Relaxed structures: Al6As3SbP2

One point defect at a time was put into Al6As3SbP2: Al vacancy (site 1 of 4); Sb-on-Al antisite (site 2 of 4); Sb-on-P antisite. The perfect cell has 36 atoms. Its lattice was held, and the atoms relaxed.

A neutral Al vacancy (site 1 of 4) in Al6As3SbP2 (Cm), 36-atom cell, spin-polarized, relaxed in PBEsol (VASP):
35
Lattice="-6.5646 -1.1662 -6.0344 -6.5646 -1.1662 6.0344 -6.5554 9.2772 0" pbc="T T T"
Al -9.868 3.696 -5.844
P -8.997 2.346 -4.069
As -12.286 6.975 -4.061
Al -6.587 2.239 -3.972
Al -13.144 4.66 -3.846
Sb -9.057 -1.184 -2.052
Al -3.318 0.937 -2.085
Al -13.02 1.329 -2.095
Al -9.97 3.308 -2.109
Sb -9.01 5.785 -2.077
As -5.77 1.033 -1.983
Al -6.381 5.785 -1.85
Al -12.984 7.944 -1.905
As -12.396 3.65 -1.721
P -8.998 2.291 -0.163
P -2.477 0.045 -0.054
P -15.433 4.624 -0.052
As -12.409 0.043 -0.039
Al -0.081 0.013 -0.002
Al -6.603 2.295 -0.028
Al -9.902 0.08 0.106
As -12.293 6.695 0.072
Al -9.867 7.078 0.11
As -5.767 4.617 0.211
Al -9.67 3.77 1.512
Al -16.384 5.824 1.718
Al -3.297 1.276 1.818
P -9.047 -1.181 1.945
Al -13.185 8.035 1.933
As -5.792 1.135 1.974
P -8.973 5.938 2.02
As -11.805 3.191 2.487
Sb -9.385 2.394 3.917
As -12.339 6.98 4.019
Al -9.877 6.739 4.103

A neutral Sb-on-Al antisite (site 2 of 4) in Al6As3SbP2 (Cm), 36-atom cell, relaxed in PBEsol (VASP):
36
Lattice="-6.5646 -1.1662 -6.0344 -6.5646 -1.1662 6.0344 -6.5554 9.2772 0" pbc="T T T"
Al -6.667 -1.116 -5.97
Al -9.886 3.532 -5.807
Al -6.651 2.241 -4.027
P -9.026 2.277 -3.994
As -12.275 6.933 -4.05
Al -13.266 4.665 -3.922
Sb -9.017 -1.168 -2.011
Al -3.259 1.011 -2.011
Al -13.027 1.189 -2.011
As -5.715 1.175 -2.011
Al -9.791 3.323 -2.011
As -12.255 3.525 -2.011
Sb -8.817 5.792 -2.011
Al -12.969 8.117 -2.011
Al -13.266 4.665 -0.101
As -12.327 -0.014 0.031
P -2.485 -0.001 0.002
Al -6.651 2.241 0.004
P -9.025 2.277 -0.028
P -15.662 4.615 -0.042
As -12.275 6.933 0.027
Al -9.877 0.06 0.156
Al -9.794 7.023 0.161
As -5.781 4.474 0.359
As -12.346 3.308 1.652
Al -9.886 3.532 1.784
Al -6.667 -1.116 1.947
Al -3.312 1.226 1.856
Al -16.358 5.857 1.851
P -9.05 -1.168 2.009
As -5.762 1.152 1.981
P -9.098 5.782 2.053
Sb -9.091 2.368 4.023
Sb -12.502 4.601 4.023
Al -9.936 6.823 4.023
As -12.356 7.279 4.023

A neutral Sb-on-P antisite in Al6As3SbP2 (Cm), 36-atom cell, relaxed in PBEsol (VASP):
36
Lattice="-6.5646 -1.1662 -6.0344 -6.5646 -1.1662 6.0344 -6.5554 9.2772 0" pbc="T T T"
Al -9.867 3.561 -5.849
Al -9.923 0.18 -4.058
Al -6.653 2.326 -4.028
P -9.04 2.365 -3.987
As -12.243 6.926 -4.045
Sb -9.035 -1.173 -2.001
Al -13.03 1.149 -1.994
As -5.806 1.179 -2.036
Al -9.856 3.333 -1.998
As -12.31 3.48 -2.005
Sb -9.009 5.788 -2.01
Al -12.986 8.101 -2.021
Sb -2.448 -0.007 -0.027
P -9.007 2.328 -0.019
Al -6.623 2.33 -0.007
P -15.598 4.613 -0.015
Al -13.215 4.609 -0.004
As -12.357 6.914 0.045
Al -19.522 6.955 -0.014
As -12.25 0.027 0.051
As -5.741 4.631 0.051
Al -9.8 0.097 0.152
Al -9.916 6.854 0.203
Al -9.838 3.536 1.846
Al -16.366 5.862 1.85
P -9.011 -1.174 1.972
Al -6.619 -1.164 2.024
As -5.799 1.166 1.987
As -12.302 3.46 1.962
P -8.991 5.735 2.05
Al -6.604 5.794 2.018
Al -9.942 -0.097 3.847
Sb -9.063 2.343 4.036
Al -12.977 4.614 4.027
Al -9.818 6.773 4.007
As -12.248 6.941 3.989
